Crystal record: LiFe2Ni3O8 (R3m)

The starting structure is that of LiCr3Fe2O8 (R3m), with Cr replaced by Ni.

VASP relaxed the atoms and the lattice in PBE+U, with PBE PAW potentials (Li_sv, O, Fe_pv, Ni_pv), a 520 eV cutoff, Gaussian smearing of 0.05 eV, U = 5.3 eV on Fe d, U = 6.2 eV on Ni d and 5×5×5 k-points along the computed cell's own vectors. r2SCAN was run once at that geometry, with no U, from the same starting spins. The spins are collinear and spin–orbit coupling is left out, so no moment has an orbital part. An atom's moment is the part within a sphere round it, so the atoms' moments needn't add up to the cell's. In a test, such moments on V to Ni lay typically 0.2 to 0.4 μB from measured ordered moments. In a test, a search of spin orders like the one below ended with antiparallel spins for three in four known antiferromagnets, and with parallel ones for seven in eight ferromagnets.

Computing times, on virtual CPUs of a shared Intel Xeon server
Method | k-points | Work | Runs | Total CPU time
PBE+U (VASP) | 5×5×5 | 1 cell of 14 atoms, relaxed | 24 | 5.4 h
r2SCAN (VASP) | 5×5×5 | 1 cell of 14 atoms, fixed geometry | 1 | 24 min
A total includes any relaxation, mostly from another method's geometry, and further runs for band edges, spin states, other properties or references, whose cells and meshes can differ.

A machine-learned potential finds that the relaxed structure, once disturbed, distorts and gains about 6 meV per atom or more. In a metal, r2SCAN tends to overstate moments. The PBE+U formation energy is against the pure elements, each relaxed by the same method but with no U on Fe or Ni. It includes the fitted corrections of Wang et al. (2021) that the Materials Project uses: −0.687 eV for each O, −2.256 eV for each Fe and −2.541 eV for each Ni. In a test on known compounds, such values lay typically 0.05 eV per atom from measured enthalpies, and over 0.18 in one case of ten. It doesn't show whether the crystal is stable against other compounds.

The crystal is trigonal, R3m (No. 160, hexagonal axes), with a = 5.897 Å, c = 14.410 Å. These and the sites are of the conventional cell, and the computed one has 14 atoms.

Element | Site | Position | Spin moment in PBE+U (μB) | Spin moment in r2SCAN (μB)
Li | 3a | 0, 0, 0.2491 | 0.01 | 0.01
O | 9b | 0.1808, 0.3616, 0.2057 | −0.10 | 0.10
O | 3a | 0, 0, 0.3881 | −0.30 | −0.07
O | 3a | 0, 0, 0.8654 | −0.20 | −0.12
O | 9b | 0.3553, 0.1776, 0.0435 | −0.12 | −0.07
Fe | 3a | 0, 0, 0.9996 | −4.19 | −3.89
Fe | 3a | 0, 0, 0.6227 | 4.15 | 3.88
Ni | 9b | 0.0033, 0.5017, 0.1259 | 1.47 | 1.05

Net spin moment of the 14-atom cell: PBE+U gives 3.00 μB, r2SCAN gives 2.99 μB
Formation energy: PBE+U gives −1.379 eV/atom
Volume: PBE+U gives 10.33 Å³ per atom

In PBE+U the state given has antiparallel spins that don't cancel, and no gap or one of under 0.1 eV. Its spins started with sizes of 5 μB on Fe and 3 μB on Ni. The crystal was first relaxed from a start with parallel spins, and two other patterns of signs were then tried at that geometry. The lower lay 65 meV per atom of Fe or Ni below the first state, so it was relaxed in its turn and is the one given. The first had parallel spins, with a net moment of 13.00 μB for this cell. An order that wasn't tried may lie lower. The relaxation kept the symmetry of the atoms and their starting spins. Any distortions of under 0.02 Å were then averaged out.